Relaxed structures: SiGe3

In SiGe3, a fraction x of the Si atoms was replaced by Pb. Every composition used one cell of 8 atoms with 2 of these sites, and the atoms and the lattice relaxed.

SiGe3 (Cmcm), relaxed in PBEsol (VASP):
{"group": "Cmcm", "cell": {"a": 7.959, "b": 11.253, "c": 3.98}, "sites": [["Ge", "4c", 0, 0.1907, 0.25], ["Ge", "8g", 0.2469, 0.436, 0.75], ["Si", "4c", 0, 0.3126, 0.75]]}

PbSiGe6 (Amm2), relaxed in PBEsol (VASP):
{"group": "Amm2", "cell": {"a": 4.105, "b": 8.243, "c": 11.713}, "sites": [["Ge", "2a", 0, 0, 0.1902], ["Ge", "2b", 0.5, 0, 0.8269], ["Ge", "4d", 0, 0.2368, 0.0564], ["Ge", "4e", 0.5, 0.2462, 0.4362], ["Pb", "2a", 0, 0, 0.6862], ["Si", "2b", 0.5, 0, 0.3116]]}

PbSiGe6 (Amm2), relaxed in LDA (SIESTA):
{"group": "Amm2", "cell": {"a": 4.085, "b": 8.204, "c": 11.646}, "sites": [["Ge", "2a", 0, 0, 0.1901], ["Ge", "2b", 0.5, 0, 0.8266], ["Ge", "4d", 0, 0.2369, 0.0566], ["Ge", "4e", 0.5, 0.2462, 0.4362], ["Pb", "2a", 0, 0, 0.6862], ["Si", "2b", 0.5, 0, 0.3116]]}

PbGe3 (Cmcm), relaxed in PBEsol (VASP):
{"group": "Cmcm", "cell": {"a": 8.53, "b": 12.156, "c": 4.226}, "sites": [["Ge", "4c", 0, 0.1732, 0.25], ["Ge", "8g", 0.2373, 0.0568, 0.25], ["Pb", "4c", 0, 0.3124, 0.75]]}
